Triclinic Ag2InAlO4 from first principles

Ag2InAlO4 was derived from Cu2InAlO4 (C2/m; itself made from CuInO2 by substitution) by replacing Cu by Ag, then rearranging the Al and In atoms into a pattern of space group P1.

Structure relaxed by PBE in the program VASP. Also run on that structure: the hybrid HSEsol (VASP).

Computing times, on virtual CPUs of a shared server
Method | k-points | One run
PBE (VASP) | 3×3×3 | 5.2 min on 2 CPUs
HSEsol (VASP) | 2×2×2 | 9.8 min on 16 CPUs
One run is the wall time to compute the 24-atom cell from scratch, at fixed geometry with those k-points, plus any analysis of its bands, orbitals and charges, which differs between methods.

Property | Method and value
Band gap (eV) | PBE gives 0.77, HSEsol gives 1.98
Formation energy (eV/atom) | PBE gives −1.472
Volume per atom (Å³) | PBE gives 13.27

In PBE the gap is indirect; the valence edge is mainly Ag d and O p.

At 0 K, the machine-learned potential SevenNet-l3i5 finds no imaginary vibration at the zone centre. In PBE another ordering, of space group P-1, lies 6 meV/atom lower.

The crystal is triclinic (P1). Its primitive cell in POSCAR format:
Ag2InAlO4
1.0
-0.8406 -3.1653 5.3252
6.3236 -1.5662 0.0709
-0.8608 6.2319 5.3995
O Al In Ag
12 3 3 6
Direct
0.0843 0.1549 0.0827
0.3903 0.1688 0.7606
0.7598 0.1525 0.3893
0.2071 0.8283 0.5954
0.5519 0.8309 0.204
0.8988 0.8462 0.9131
0.2561 0.158 0.3867
0.5797 0.1579 0.1042
0.9392 0.1688 0.7626
0.0546 0.8342 0.2103
0.355 0.8466 0.9123
0.7127 0.8177 0.5653
0.8221 0.9955 0.1514
0.1459 0.004 0.8377
0.3129 0.9963 0.1501
0.4795 0.9906 0.4832
0.6465 0.0047 0.833
0.9881 0.9908 0.4873
0.232 0.4937 0.4913
0.5654 0.4951 0.154
0.9072 0.507 0.8326
0.0682 0.4945 0.1526
0.387 0.5069 0.8316
0.7351 0.4851 0.4803